Hf4VS6Se4 (P3m1)

Hf4VS6Se4 was built from Hf4ZrS6Se4 (P3m1; itself made from HfS2 by substitution) by replacing Zr by V.

We optimised the atoms and lattice with plane-wave r2SCAN+D3(BJ) in our DFT code, keeping the symmetry. We then ran the hybrid HSE06+D3(BJ) (our DFT code) on the result.

Computing times, on virtual CPUs of a shared AMD EPYC server
Method | k-points | One run
r2SCAN+D3(BJ) (our DFT code) | 10×10×1 | 2 min on 2 CPUs
r2SCAN+D3(BJ) (VASP) | 10×10×1 | not given
r2SCAN+D3(BJ)-ATM (our DFT code) | 10×10×1 | 2.6 min on 1 CPU
HSE06+D3(BJ) (our DFT code) | 10×10×1 | 2.3 min on 16 CPUs
PBEsol+DMFT (w2dynamics) | 10×10×1 | not given
One run is the wall time to compute the 15-atom cell from scratch, at fixed geometry with those k-points, plus any analysis of its bands, orbitals and charges, which differs between methods. DMFT's k-points and times are for primitive cells, which can have fewer atoms, and one run covers its bands and all the iterations of its loop.

r2SCAN+D3(BJ) tends to overstate a metal's moments. The formation energy's elemental references include the S8 molecule. HSE06+D3(BJ) tends to make a metal's bands too wide and its moments too large, so a GGA is often nearer to measurement. The density of states is a broadened average over interpolated bands, and can be 20% or more from the value at the Fermi level itself. The spins were started parallel, and another order may lie lower. A review of the runs doubts the band gap from HSE06+D3(BJ) (our DFT code), as the run may have ended in a false, metastable or unconverged electronic or spin state.

Property | Method and value
Formation energy (eV/atom) | r2SCAN+D3(BJ) gives −1.575
Spin moment per atom (μB) | r2SCAN+D3(BJ) gives 0.07, HSE06+D3(BJ) gives 0.07
Volume per atom (Å³) | r2SCAN+D3(BJ) gives 22.60
Density of states within 0.4 eV of E_F (states/eV per atom) | r2SCAN+D3(BJ) gives 0.18, HSE06+D3(BJ) gives 0.11

It has no band gap in r2SCAN+D3(BJ), and the states at the Fermi level are mainly V d and Se p. It has none in HSE06+D3(BJ) either. The hybrid HSEsol in our DFT code has no result, as its electronic state failed the program's own checks. Dynamical mean-field theory (PBEsol+DMFT in w2dynamics; U = 4.9 eV and J = 0.64 eV on V d; a static U of 3 eV on S p and 3 eV on Se p) describes the paramagnet at 600 K. Such results depend on U and J, and some true Mott insulators stay metals. The paramagnet is a metal whose quasiparticles are damped, so its mass enhancement is rough. It has a mass enhancement of 2.1 and unscreened d moments of up to 1.1 μB.

Trigonal, P3m1 (No. 156), with a = 3.627 Å, c = 29.746 Å
S 1c (2/3, 1/3, 0.3492), 1b (1/3, 2/3, 0.2485), 1b (1/3, 2/3, 0.4458), 1b (1/3, 2/3, 0.6508), 1c (2/3, 1/3, 0.9543), 1b (1/3, 2/3, 0.8555)
Se 1c (2/3, 1/3, 0.1462), 1b (1/3, 2/3, 0.0448), 1c (2/3, 1/3, 0.5485), 1c (2/3, 1/3, 0.7532)
V 1a (0, 0, 0.9935)
Hf 1a (0, 0, 0.2010), 1a (0, 0, 0.3975), 1a (0, 0, 0.6033), 1a (0, 0, 0.8080)